Relaxed structures: Ga2TeSe

One point defect at a time was put into Ga2TeSe: Ga vacancy (site 4 of 8); Ga vacancy (site 5 of 8); Se vacancy (site 3 of 4). The perfect cell has 48 atoms. Its lattice was held, and the atoms relaxed.

Ga2TeSe (P3m1), relaxed in PBE+D3(BJ) (GPAW):
{"group": "P3m1", "cell": {"a": 3.937, "c": 32.403}, "sites": [["Ga", "1a", 0, 0, 0.0385], ["Ga", "1a", 0, 0, 0.4628], ["Ga", "1a", 0, 0, 0.5381], ["Ga", "1a", 0, 0, 0.9629], ["Ga", "1b", "1/3", "2/3", 0.7116], ["Ga", "1b", "1/3", "2/3", 0.7872], ["Ga", "1c", "2/3", "1/3", 0.2118], ["Ga", "1c", "2/3", "1/3", 0.2877], ["Se", "1a", 0, 0, 0.1776], ["Se", "1a", 0, 0, 0.3218], ["Se", "1a", 0, 0, 0.6773], ["Se", "1b", "1/3", "2/3", 0.9286], ["Te", "1a", 0, 0, 0.8286], ["Te", "1b", "1/3", "2/3", 0.0799], ["Te", "1c", "2/3", "1/3", 0.4212], ["Te", "1c", "2/3", "1/3", 0.5795]]}

A neutral Ga vacancy (site 4 of 8) in Ga2TeSe (P3m1), 48-atom cell, relaxed in PBE+D3(BJ) (GPAW):
47
Lattice="0 6.8198 0 -5.9061 -3.4099 0 0 0 32.4027" pbc="T T T"
Ga -3.671 -0.218 1.323
Ga -1.647 3.287 1.323
Te -1.083 0.625 1.569
Te -5.551 1.075 2.592
Te -3.707 4.268 2.592
Se -3.81 -0.069 5.628
Se -5.794 3.345 5.645
Se -1.846 3.332 5.628
Ga -5.785 -1.201 6.742
Ga -3.817 2.203 6.741
Ga -1.853 5.609 6.742
Ga -5.787 -1.198 9.21
Ga -3.825 2.207 9.209
Ga -1.857 5.609 9.21
Se -3.821 -0.064 10.327
Se -5.795 3.345 10.32
Se -1.856 3.34 10.327
Te -1.98 -1.131 13.634
Te -3.949 2.279 13.633
Te -0.012 2.279 13.634
Ga -3.95 0.006 14.983
Ga -0.012 0.006 14.983
Ga -1.981 3.416 14.983
Ga -3.966 0.016 17.427
Ga -0.028 0.015 17.428
Ga -1.997 3.425 17.427
Te -1.998 -1.121 18.775
Te -3.966 2.289 18.775
Te -0.029 2.289 18.775
Se -4.074 0.08 22.025
Se -0.142 0.081 22.025
Se -2.107 3.487 22.025
Ga -4.078 -2.194 23.139
Ga -0.14 4.627 23.139
Ga -2.11 1.218 23.151
Ga -4.09 -2.19 25.593
Ga -2.117 1.221 25.608
Ga -0.149 4.635 25.593
Te -4.094 0.081 26.942
Te -0.146 0.083 26.946
Te -2.118 3.504 26.942
Se -2.204 1.272 30.07
Se -4.216 -2.224 30.29
Se -0.183 4.762 30.29
Ga -4.103 0.108 31.32
Ga -2.146 3.498 31.32
Ga -0.359 0.207 31.367

A neutral Ga vacancy (site 5 of 8) in Ga2TeSe (P3m1), 48-atom cell, relaxed in PBE+D3(BJ) (GPAW):
47
Lattice="0 6.8198 0 -5.9061 -3.4099 0 0 0 32.4027" pbc="T T T"
Ga -4.175 -0.132 1.371
Ga -2.195 3.295 1.384
Ga -0.218 6.689 1.384
Te -4.167 -2.398 2.73
Te -2.198 1.01 2.708
Te -0.228 4.418 2.73
Se -0.306 -0.148 5.698
Se -2.255 3.227 5.698
Se -4.577 -0.364 6.545
Ga -4.25 2.195 6.666
Ga -2.197 5.46 6.666
Ga -5.31 -0.787 8.929
Ga -1.631 -0.897 9.049
Ga -3.566 2.454 9.049
Se -5.533 -3.051 10.025
Se -1.476 3.562 10.025
Se -3.52 0.247 10.326
Te -5.742 -1.036 13.444
Te -3.772 2.384 13.472
Te -1.795 5.78 13.472
Ga -5.741 -3.297 14.817
Ga -3.778 0.097 14.801
Ga -1.793 3.505 14.817
Ga -5.763 -3.313 17.265
Ga -3.799 0.085 17.252
Ga -1.818 3.493 17.265
Te -5.759 -1.046 18.623
Te -1.829 -1.048 18.605
Te -3.795 2.358 18.605
Se -3.952 -0.003 21.93
Se -0.015 -0.003 21.928
Se -1.984 3.407 21.928
Ga -3.955 -2.278 23.047
Ga -1.986 1.132 23.046
Ga -0.018 4.542 23.047
Ga -3.971 -2.288 25.505
Ga -2.001 1.123 25.504
Ga -0.034 4.533 25.505
Te -3.972 -0.014 26.85
Te -0.035 -0.014 26.852
Te -2.003 3.395 26.852
Se -4.144 -2.388 30.196
Se -2.169 1.027 30.204
Se -0.207 4.433 30.196
Ga -4.144 -0.114 31.313
Ga -0.203 -0.117 31.327
Ga -2.176 3.301 31.327

A neutral Se vacancy (site 3 of 4) in Ga2TeSe (P3m1), 48-atom cell, relaxed in PBE+D3(BJ) (GPAW):
47
Lattice="0 6.8198 0 -5.9061 -3.4099 0 0 0 32.4027" pbc="T T T"
Ga -3.937 -0.015 1.286
Ga -1.97 3.395 1.286
Ga 0 6.805 1.299
Te -1.974 1.125 2.636
Te -3.932 4.535 2.636
Te 0 4.526 2.637
Se 0 6.761 5.737
Se -3.927 -0.059 5.917
Se -1.979 3.351 5.917
Ga 0 2.133 6.876
Ga -3.987 2.247 7.023
Ga -1.919 5.657 7.023
Ga 0 2.479 9.34
Ga -4.396 2.316 9.501
Ga -1.511 5.726 9.501
Se -3.85 -0.022 10.43
Se -2.057 3.388 10.43
Te -1.947 -1.096 13.536
Te -3.96 2.314 13.536
Te 0 2.279 13.528
Ga -3.94 0.026 14.864
Ga 0 0.034 14.925
Ga -1.967 3.436 14.864
Ga -3.939 0.026 17.312
Ga -1.967 3.436 17.312
Ga 0 0.029 17.361
Te -1.982 -1.118 18.673
Te -3.925 2.292 18.673
Te 0 2.315 18.678
Se -3.938 0.008 21.914
Se 0 0.008 21.91
Se -1.969 3.418 21.914
Ga -3.939 -2.266 23.029
Ga -1.968 1.144 23.029
Ga 0 4.555 23.029
Ga -3.939 -2.269 25.482
Ga -1.968 1.141 25.482
Ga 0 4.553 25.482
Te -3.938 0.005 26.826
Te 0 0.005 26.829
Te -1.969 3.415 26.826
Se -1.967 1.122 30.125
Se -3.94 4.532 30.125
Se 0 4.536 30.122
Ga -3.939 -0.013 31.237
Ga -1.968 3.397 31.237
Ga 0 6.806 31.247
